Computed properties of RuRhAl (Cmcm)

This crystal was built from RuCoAl (Cmcm; itself made from RuAl2 by substitution) by replacing Co by Rh.

Structure relaxed by PBEsol in the program VASP. Also run on that structure: r2SCAN+rVV10 (VASP).

Computing times, on virtual CPUs of a shared Intel Xeon server
Method | k-points | One run
PBEsol (VASP) | 9×9×8 | 2.2 min on 1 CPU
r2SCAN+rVV10 (VASP) | 9×9×8 | 7.2 min on 2 CPUs
One run is the wall time to compute the 6-atom cell from scratch, at fixed geometry with those k-points, plus any analysis of its bands, orbitals and charges, which differs between methods.

A machine-learned potential finds that this structure, once disturbed, distorts and gains at least 110 meV per atom. The density of states is a broadened average over interpolated bands, and can be 20% or more from the value at the Fermi level itself.

The crystal is orthorhombic (Cmcm). Its primitive cell in extended XYZ format, in Å:
6
Lattice="2.1276 -4.2934 0 2.1276 4.2934 0 0 0 4.4985" pbc="T T T"
Al 2.128 0.818 3.374
Al 2.128 -0.818 1.125
Rh 2.128 3.714 3.374
Rh 2.128 -3.714 1.125
Ru 2.128 -2.114 3.374
Ru 2.128 2.114 1.125

Method | Formation energy (eV/atom) | Volume per atom (Å³) | Density of states at E_F (states/eV per atom)
PBEsol | −0.220 | 13.70 | 1.07
r2SCAN+rVV10 | n/a | n/a | 0.95

It has no band gap in PBEsol, and the states at the Fermi level are mainly Ru d and Rh d. The machine-learned potential MACE-MPA-0 has no result, as its cell changes shape by over a third as it relaxes.